Relaxed structures: PbCdTe2

In PbCdTe2, one Pb atom in 7 was replaced by Li, Al or Bi. All runs used one cell of 28 atoms, in which the atoms and the lattice relaxed.

Li substituting for Pb in PbCdTe2 (R-3m), 1 in 7, relaxed in PBE:
{"group": "R-3", "cell": {"a": 11.788, "c": 21.767}, "sites": [["Cd", "3b", 0, 0, 0.5], ["Cd", "18f", 0.0362, 0.7961, 0.1707], ["Li", "3a", 0, 0, 0], ["Pb", "18f", 0.0543, 0.8109, 0.6675], ["Te", "6c", 0, 0, 0.2423], ["Te", "18f", 0.0434, 0.8161, 0.9124], ["Te", "18f", 0.0495, 0.8093, 0.4241]]}

Al substituting for Pb in PbCdTe2 (R-3m), 1 in 7, relaxed in PBE:
{"group": "R-3", "cell": {"a": 11.851, "c": 21.584}, "sites": [["Al", "3b", 0, 0, 0.5], ["Cd", "3a", 0, 0, 0], ["Cd", "18f", 0.0474, 0.2362, 0.6659], ["Pb", "18f", 0.0479, 0.2394, 0.1654], ["Te", "6c", 0, 0, 0.2565], ["Te", "18f", 0.0469, 0.2168, 0.4184], ["Te", "18f", 0.0518, 0.2444, 0.9256]]}
